Relaxed structures: BeZn2Se2Te

Biaxial strain was applied to BeZn2Se2Te in the (10-10) plane. Positive strain is tensile. Indices refer to the conventional cell of the ordered crystal (P3m1). The atoms and the rest of the lattice relaxed, so that the only stress is the imposed one.

BeZn2Se2Te (P3m1), +0.75% biaxial strain in the (10-10) plane, relaxed in HSE06 (VASP):
{"group": "Cm", "cell": {"a": 6.914, "b": 4.043, "c": 19.841, "beta": 90.23}, "sites": [["Be", "2a", 0.0002, 0, 0.982], ["Be", "2a", 0.1658, 0.5, 0.6689], ["Se", "2a", 0.1661, 0.5, 0.5571], ["Se", "2a", 0.3333, 0, 0.7019], ["Se", "2a", 0.4995, 0.5, 0.87], ["Se", "2a", 0.5, 0.5, 0.3898], ["Te", "2a", 0.1661, 0.5, 0.0236], ["Te", "2a", 0.3326, 0, 0.2128], ["Zn", "2a", 0.0006, 0, 0.5142], ["Zn", "2a", 0.1673, 0.5, 0.1566], ["Zn", "2a", 0.334, 0, 0.8267], ["Zn", "2a", 0.3345, 0, 0.3465]]}

BeZn2Se2Te (P3m1), +0.75% biaxial strain in the (10-10) plane, relaxed in PBEsol (VASP):
{"group": "Cm", "cell": {"a": 6.858, "b": 4.011, "c": 19.653, "beta": 90.25}, "sites": [["Be", "2a", 0.334, 0, 0.3306], ["Be", "2a", 0.4996, 0.5, 0.0175], ["Se", "2a", 0.0005, 0, 0.6106], ["Se", "2a", 0.0006, 0, 0.1304], ["Se", "2a", 0.167, 0.5, 0.2982], ["Se", "2a", 0.334, 0, 0.4436], ["Te", "2a", 0.1669, 0.5, 0.787], ["Te", "2a", 0.3337, 0, 0.9757], ["Zn", "2a", 0.166, 0.5, 0.6536], ["Zn", "2a", 0.1661, 0.5, 0.1735], ["Zn", "2a", 0.3322, 0, 0.843], ["Zn", "2a", 0.4995, 0.5, 0.4863]]}

BeZn2Se2Te (P3m1), +0.75% biaxial strain in the (10-10) plane, relaxed in r2SCAN (VASP):
{"group": "Cm", "cell": {"a": 6.903, "b": 4.037, "c": 19.769, "beta": 90.22}, "sites": [["Be", "2a", 0.1659, 0.5, 0.6688], ["Be", "2a", 0.4991, 0.5, 0.9823], ["Se", "2a", 0.0017, 0, 0.3896], ["Se", "2a", 0.1673, 0.5, 0.5561], ["Se", "2a", 0.333, 0, 0.7019], ["Se", "2a", 0.498, 0.5, 0.8693], ["Te", "2a", 0.1651, 0.5, 0.0246], ["Te", "2a", 0.3322, 0, 0.2132], ["Zn", "2a", 0.0021, 0, 0.5137], ["Zn", "2a", 0.1666, 0.5, 0.1574], ["Zn", "2a", 0.3324, 0, 0.8264], ["Zn", "2a", 0.3365, 0, 0.3468]]}

BeZn2Se2Te (P3m1), +1.5% biaxial strain in the (10-10) plane, relaxed in HSE06 (VASP):
{"group": "Cm", "cell": {"a": 6.879, "b": 4.073, "c": 19.989, "beta": 90.45}, "sites": [["Be", "2a", 0.0008, 0, 0.9819], ["Be", "2a", 0.1647, 0.5, 0.6688], ["Se", "2a", 0.1652, 0.5, 0.5573], ["Se", "2a", 0.3329, 0, 0.7021], ["Se", "2a", 0.4991, 0.5, 0.3899], ["Se", "2a", 0.4991, 0.5, 0.8701], ["Te", "2a", 0.1662, 0.5, 0.0237], ["Te", "2a", 0.3329, 0, 0.2128], ["Zn", "2a", 0.0008, 0, 0.5141], ["Zn", "2a", 0.169, 0.5, 0.1565], ["Zn", "2a", 0.3346, 0, 0.3463], ["Zn", "2a", 0.3347, 0, 0.8266]]}

BeZn2Se2Te (P3m1), +1.5% biaxial strain in the (10-10) plane, relaxed in PBEsol (VASP):
{"group": "Cm", "cell": {"a": 6.821, "b": 4.041, "c": 19.8, "beta": 90.51}, "sites": [["Be", "2a", 0.3346, 0, 0.3309], ["Be", "2a", 0.4991, 0.5, 0.0176], ["Se", "2a", 0.0009, 0, 0.6105], ["Se", "2a", 0.0012, 0, 0.1302], ["Se", "2a", 0.1673, 0.5, 0.298], ["Se", "2a", 0.3347, 0, 0.4435], ["Te", "2a", 0.1672, 0.5, 0.7869], ["Te", "2a", 0.334, 0, 0.9755], ["Zn", "2a", 0.1653, 0.5, 0.6538], ["Zn", "2a", 0.1656, 0.5, 0.1736], ["Zn", "2a", 0.3312, 0, 0.8431], ["Zn", "2a", 0.499, 0.5, 0.4865]]}

BeZn2Se2Te (P3m1), +1.5% biaxial strain in the (10-10) plane, relaxed in r2SCAN (VASP):
{"group": "Cm", "cell": {"a": 6.868, "b": 4.067, "c": 19.916, "beta": 90.46}, "sites": [["Be", "2a", 0.165, 0.5, 0.6686], ["Be", "2a", 0.4996, 0.5, 0.9822], ["Se", "2a", 0.0012, 0, 0.3897], ["Se", "2a", 0.1664, 0.5, 0.5563], ["Se", "2a", 0.3328, 0, 0.7021], ["Se", "2a", 0.4975, 0.5, 0.8695], ["Te", "2a", 0.165, 0.5, 0.0247], ["Te", "2a", 0.3323, 0, 0.2132], ["Zn", "2a", 0.0023, 0, 0.5136], ["Zn", "2a", 0.1681, 0.5, 0.1573], ["Zn", "2a", 0.3328, 0, 0.8263], ["Zn", "2a", 0.3369, 0, 0.3466]]}

BeZn2Se2Te (P3m1), +2.25% biaxial strain in the (10-10) plane, relaxed in HSE06 (VASP):
{"group": "Cm", "cell": {"a": 6.845, "b": 4.104, "c": 20.137, "beta": 90.66}, "sites": [["Be", "2a", 0.0013, 0, 0.9818], ["Be", "2a", 0.1636, 0.5, 0.6686], ["Se", "2a", 0.1642, 0.5, 0.5574], ["Se", "2a", 0.3327, 0, 0.7022], ["Se", "2a", 0.4988, 0.5, 0.39], ["Se", "2a", 0.4988, 0.5, 0.8703], ["Te", "2a", 0.1661, 0.5, 0.0238], ["Te", "2a", 0.3327, 0, 0.2129], ["Zn", "2a", 0.0009, 0, 0.5139], ["Zn", "2a", 0.1702, 0.5, 0.1564], ["Zn", "2a", 0.3353, 0, 0.3461], ["Zn", "2a", 0.3354, 0, 0.8265]]}

BeZn2Se2Te (P3m1), +2.25% biaxial strain in the (10-10) plane, relaxed in PBEsol (VASP):
{"group": "Cm", "cell": {"a": 6.785, "b": 4.071, "c": 19.946, "beta": 90.75}, "sites": [["Be", "2a", 0.0013, 0, 0.9823], ["Be", "2a", 0.1648, 0.5, 0.6689], ["Se", "2a", 0.1646, 0.5, 0.5566], ["Se", "2a", 0.3324, 0, 0.7022], ["Se", "2a", 0.4984, 0.5, 0.8699], ["Se", "2a", 0.4987, 0.5, 0.3897], ["Te", "2a", 0.1657, 0.5, 0.0247], ["Te", "2a", 0.3325, 0, 0.2132], ["Zn", "2a", 0.0013, 0, 0.5134], ["Zn", "2a", 0.1699, 0.5, 0.1568], ["Zn", "2a", 0.335, 0, 0.8263], ["Zn", "2a", 0.3354, 0, 0.3461]]}

BeZn2Se2Te (P3m1), +2.25% biaxial strain in the (10-10) plane, relaxed in r2SCAN (VASP):
{"group": "Cm", "cell": {"a": 6.833, "b": 4.097, "c": 20.063, "beta": 90.68}, "sites": [["Be", "2a", 0.3361, 0, 0.3317], ["Be", "2a", 0.4999, 0.5, 0.0179], ["Se", "2a", 0.0031, 0, 0.1303], ["Se", "2a", 0.1674, 0.5, 0.2977], ["Se", "2a", 0.3344, 0, 0.4437], ["Se", "2a", 0.4993, 0.5, 0.6102], ["Te", "2a", 0.1675, 0.5, 0.7868], ["Te", "2a", 0.335, 0, 0.9751], ["Zn", "2a", 0.1626, 0.5, 0.6536], ["Zn", "2a", 0.1669, 0.5, 0.1737], ["Zn", "2a", 0.3304, 0, 0.8427], ["Zn", "2a", 0.4975, 0.5, 0.4866]]}

BeZn2Se2Te (P3m1), +2.25% biaxial strain in the (10-10) plane, other dimensions held, relaxed in HSE06 (VASP):
{"group": "Cm", "cell": {"a": 6.951, "b": 4.104, "c": 20.136, "beta": 90.0}, "sites": [["Be", "2a", 0.0001, 0, 0.9819], ["Be", "2a", 0.1643, 0.5, 0.6685], ["Se", "2a", 0.1658, 0.5, 0.5571], ["Se", "2a", 0.3331, 0, 0.7022], ["Se", "2a", 0.4993, 0.5, 0.8702], ["Se", "2a", 0.4995, 0.5, 0.3898], ["Te", "2a", 0.1654, 0.5, 0.0237], ["Te", "2a", 0.3325, 0, 0.2126], ["Zn", "2a", 0.0014, 0, 0.5141], ["Zn", "2a", 0.1688, 0.5, 0.1568], ["Zn", "2a", 0.3348, 0, 0.8267], ["Zn", "2a", 0.3351, 0, 0.3464]]}

BeZn2Se2Te (P3m1), +2.25% biaxial strain in the (10-10) plane, other dimensions held, relaxed in PBEsol (VASP):
{"group": "Cm", "cell": {"a": 6.896, "b": 4.071, "c": 19.946, "beta": 90.0}, "sites": [["Be", "2a", 0.0003, 0, 0.9824], ["Be", "2a", 0.1651, 0.5, 0.6688], ["Se", "2a", 0.1659, 0.5, 0.5563], ["Se", "2a", 0.3328, 0, 0.7021], ["Se", "2a", 0.499, 0.5, 0.8698], ["Se", "2a", 0.4995, 0.5, 0.3894], ["Te", "2a", 0.1653, 0.5, 0.0246], ["Te", "2a", 0.3321, 0, 0.2129], ["Zn", "2a", 0.0016, 0, 0.5135], ["Zn", "2a", 0.1685, 0.5, 0.1573], ["Zn", "2a", 0.3347, 0, 0.8266], ["Zn", "2a", 0.3352, 0, 0.3463]]}

BeZn2Se2Te (P3m1), +2.25% biaxial strain in the (10-10) plane, other dimensions held, relaxed in r2SCAN (VASP):
{"group": "Cm", "cell": {"a": 6.94, "b": 4.097, "c": 20.063, "beta": 90.0}, "sites": [["Be", "2a", 0.3354, 0, 0.3317], ["Be", "2a", 0.4999, 0.5, 0.0178], ["Se", "2a", 0.0003, 0, 0.6105], ["Se", "2a", 0.0018, 0, 0.1304], ["Se", "2a", 0.1669, 0.5, 0.2976], ["Se", "2a", 0.3338, 0, 0.4439], ["Te", "2a", 0.1671, 0.5, 0.7871], ["Te", "2a", 0.3345, 0, 0.9752], ["Zn", "2a", 0.1649, 0.5, 0.6536], ["Zn", "2a", 0.1666, 0.5, 0.1733], ["Zn", "2a", 0.3307, 0, 0.8424], ["Zn", "2a", 0.4981, 0.5, 0.4865]]}
